Relaxed structures: In5Al2P5Sb2

The amount of As in In5Al2P5Sb2 was varied, by putting it in place of one P atom (site 3 of 5) in cells of 42 and 14 atoms. In each cell the atoms and the lattice relaxed.

In5Al2P5Sb2 (R3m), relaxed in r2SCAN (VASP):
{"group": "R3m", "cell": {"a": 4.22, "c": 72.666}, "sites": [["Al", "3a", 0, 0, 0.2886], ["Al", "3a", 0, 0, 0.858], ["In", "3a", 0, 0, 0.1391], ["In", "3a", 0, 0, 0.4257], ["In", "3a", 0, 0, 0.5779], ["In", "3a", 0, 0, 0.7124], ["In", "3a", 0, 0, 0.9991], ["P", "3a", 0, 0, 0.0343], ["P", "3a", 0, 0, 0.321], ["P", "3a", 0, 0, 0.4609], ["P", "3a", 0, 0, 0.613], ["P", "3a", 0, 0, 0.7476], ["Sb", "3a", 0, 0, 0.1781], ["Sb", "3a", 0, 0, 0.8944]]}

In5Al2P5Sb2 (R3m), relaxed in PBEsol (VASP):
{"group": "R3m", "cell": {"a": 4.204, "c": 72.403}, "sites": [["Al", "3a", 0, 0, 0.2885], ["Al", "3a", 0, 0, 0.8579], ["In", "3a", 0, 0, 0.1389], ["In", "3a", 0, 0, 0.4256], ["In", "3a", 0, 0, 0.5781], ["In", "3a", 0, 0, 0.7124], ["In", "3a", 0, 0, 0.9992], ["P", "3a", 0, 0, 0.0343], ["P", "3a", 0, 0, 0.3211], ["P", "3a", 0, 0, 0.4608], ["P", "3a", 0, 0, 0.6132], ["P", "3a", 0, 0, 0.7476], ["Sb", "3a", 0, 0, 0.1779], ["Sb", "3a", 0, 0, 0.8945]]}

In5Al2P5Sb2 (R3m), relaxed in GAM (VASP):
{"group": "R3m", "cell": {"a": 4.263, "c": 73.532}, "sites": [["Al", "3a", 0, 0, 0.142], ["Al", "3a", 0, 0, 0.7109], ["In", "3a", 0, 0, 0.0008], ["In", "3a", 0, 0, 0.2878], ["In", "3a", 0, 0, 0.4216], ["In", "3a", 0, 0, 0.5747], ["In", "3a", 0, 0, 0.8615], ["P", "3a", 0, 0, 0.2527], ["P", "3a", 0, 0, 0.3866], ["P", "3a", 0, 0, 0.5396], ["P", "3a", 0, 0, 0.6789], ["P", "3a", 0, 0, 0.9658], ["Sb", "3a", 0, 0, 0.1054], ["Sb", "3a", 0, 0, 0.8219]]}

As substituting for P (site 3 of 5) in In5Al2P5Sb2 (R3m), 6.67% As, relaxed in r2SCAN (VASP):
42
Lattice="0.0022 7.3189 -0.0003 6.3394 -3.6575 -0.0003 -2.1124 -1.2196 -24.2793" pbc="T T T"
In 2.115 -1.219 -24.211
In 0.003 2.441 -24.211
In 4.228 2.442 -24.211
P 0.001 0 -23.379
P 4.228 0.002 -23.379
P 2.115 3.66 -23.377
Al 0.002 0 -21.023
Al 4.228 0.003 -21.023
Al 2.115 3.66 -21.022
P 4.227 -2.438 -20.382
P 2.115 1.221 -20.376
P 0.002 4.88 -20.376
In 4.229 -2.437 -17.832
In 2.116 1.221 -17.824
In 0.004 4.881 -17.824
Sb 2.116 -1.221 -16.602
Sb -0.002 2.438 -16.602
Sb 4.227 2.444 -16.602
Al 2.117 -1.22 -13.947
Al 0 2.439 -13.947
Al 4.229 2.445 -13.947
Sb 0.006 -0.002 -12.989
Sb 4.228 0.008 -12.989
Sb 2.111 3.658 -12.989
In 0.05 -0.028 -10.153
In 4.228 0.059 -10.153
In 2.067 3.633 -10.153
As 4.227 -2.438 -9.297
P 2.115 1.221 -9.285
P 0.002 4.88 -9.285
In 4.227 -2.438 -6.667
In 2.114 1.221 -6.716
In 0.002 4.879 -6.716
P 2.106 -1.215 -5.873
P 0.008 2.444 -5.873
P 4.228 2.432 -5.873
In 2.108 -1.216 -3.314
In 0.006 2.443 -3.314
In 4.228 2.435 -3.314
P -0.004 0.002 -2.486
P 4.227 -0.003 -2.486
P 2.118 3.662 -2.486

As substituting for P (site 3 of 5) in In5Al2P5Sb2 (R3m), 6.67% As, relaxed in PBEsol (VASP):
42
Lattice="0.0028 7.2898 -0.0002 6.3145 -3.6425 -0.0002 -2.1043 -1.2149 -24.1877" pbc="T T T"
In 2.106 -1.215 -24.122
In 0.003 2.431 -24.122
In 4.212 2.433 -24.122
P 0.001 0 -23.299
P 4.211 0.002 -23.3
P 2.107 3.646 -23.297
Al 0.002 0 -20.941
Al 4.211 0.003 -20.942
Al 2.107 3.646 -20.94
P 4.21 -2.428 -20.316
P 2.106 1.216 -20.309
P 0.002 4.86 -20.309
In 4.212 -2.427 -17.779
In 2.109 1.217 -17.769
In 0.004 4.862 -17.769
Sb 2.108 -1.217 -16.545
Sb -0.003 2.428 -16.545
Sb 4.211 2.435 -16.545
Al 2.11 -1.215 -13.894
Al 0 2.429 -13.895
Al 4.213 2.436 -13.895
Sb 0.007 -0.002 -12.927
Sb 4.212 0.008 -12.927
Sb 2.102 3.643 -12.927
In 0.052 -0.029 -10.105
In 4.212 0.061 -10.105
In 2.057 3.617 -10.105
As 4.21 -2.428 -9.256
P 2.107 1.216 -9.243
P 0.002 4.86 -9.243
In 2.106 1.216 -6.685
In 0.002 4.86 -6.685
In 4.21 -2.428 -6.633
P 2.097 -1.21 -5.848
P 0.009 2.434 -5.849
P 4.211 2.423 -5.849
In 2.099 -1.211 -3.299
In 0.007 2.433 -3.299
In 4.212 2.425 -3.299
P -0.004 0.002 -2.479
P 4.21 -0.003 -2.479
P 2.11 3.648 -2.479

As substituting for P (site 3 of 5) in In5Al2P5Sb2 (R3m), 6.67% As, relaxed in GAM (VASP):
42
Lattice="0.0009 7.4023 -0.0001 6.411 -3.7004 -0.0001 -2.1369 -1.2338 -24.5741" pbc="T T T"
In 2.138 -1.235 -24.504
In 0.002 2.468 -24.504
In 4.274 2.469 -24.504
P 0.001 0 -23.667
P 4.275 0.001 -23.667
P 2.138 3.701 -23.663
Al 0.001 0 -21.313
Al 4.275 0.002 -21.313
Al 2.137 3.701 -21.309
P 4.275 -2.466 -20.652
P 2.138 1.234 -20.644
P 0.001 4.935 -20.644
In 4.276 -2.466 -18.085
In 2.139 1.235 -18.072
In 0.002 4.936 -18.072
Sb 2.141 -1.236 -16.822
Sb -0.004 2.465 -16.822
Sb 4.275 2.473 -16.822
Al 2.141 -1.236 -14.13
Al -0.003 2.465 -14.13
Al 4.275 2.473 -14.13
Sb 0.008 -0.005 -13.16
Sb 4.274 0.01 -13.16
Sb 2.129 3.697 -13.16
In 0.07 -0.04 -10.251
In 4.274 0.081 -10.251
In 2.068 3.661 -10.251
As 4.274 -2.467 -9.383
P 2.137 1.234 -9.367
P 0.001 4.935 -9.367
In 2.137 1.234 -6.774
In 0 4.935 -6.774
In 4.274 -2.467 -6.703
P 2.127 -1.228 -5.917
P 0.01 2.473 -5.918
P 4.274 2.456 -5.917
In 2.13 -1.229 -3.339
In 0.008 2.472 -3.34
In 4.275 2.46 -3.339
P -0.004 0.003 -2.503
P 4.274 -0.005 -2.503
P 2.142 3.704 -2.503

As substituting for P (site 3 of 5) in In5Al2P5Sb2 (R3m), 20% As, relaxed in r2SCAN (VASP):
14
Lattice="2.1204 3.6727 0 -2.1204 3.6727 0 0 -2.4485 24.3401" pbc="T T T"
In 0 0 0.089
P 0 4.897 0.912
Al 0 4.897 3.269
P 0 2.448 3.908
In 0 2.448 6.463
Sb 0 0 7.668
Al 0 0 10.32
Sb 0 4.897 11.27
In 0 4.897 14.101
As 0 2.448 15.033
In 0 2.448 17.675
P 0 0 18.493
In 0 0 21.053
P 0 4.897 21.873

As substituting for P (site 3 of 5) in In5Al2P5Sb2 (R3m), 20% As, relaxed in PBEsol (VASP):
14
Lattice="2.1127 3.6593 0 -2.1127 3.6593 0 0 -2.4395 24.2583" pbc="T T T"
In 0 0 0.086
P 0 4.879 0.901
Al 0 4.879 3.259
P 0 2.44 3.881
In 0 2.44 6.422
Sb 0 0 7.636
Al 0 0 10.286
Sb 0 4.879 11.243
In 0 4.879 14.062
As 0 2.44 14.991
In 0 2.44 17.627
P 0 0 18.436
In 0 0 20.987
P 0 4.879 21.798

As substituting for P (site 3 of 5) in In5Al2P5Sb2 (R3m), 20% As, relaxed in GAM (VASP):
14
Lattice="2.1485 3.7214 0 -2.1485 3.7214 0 0 -2.4809 24.7024" pbc="T T T"
In 0 0 0.096
P 0 4.962 0.925
Al 0 4.962 3.279
P 0 2.481 3.94
In 0 2.481 6.512
Sb 0 0 7.752
Al 0 0 10.446
Sb 0 4.962 11.405
In 0 4.962 14.317
As 0 2.481 15.286
In 0 2.481 17.994
P 0 0 18.817
In 0 0 21.397
P 0 4.962 22.224
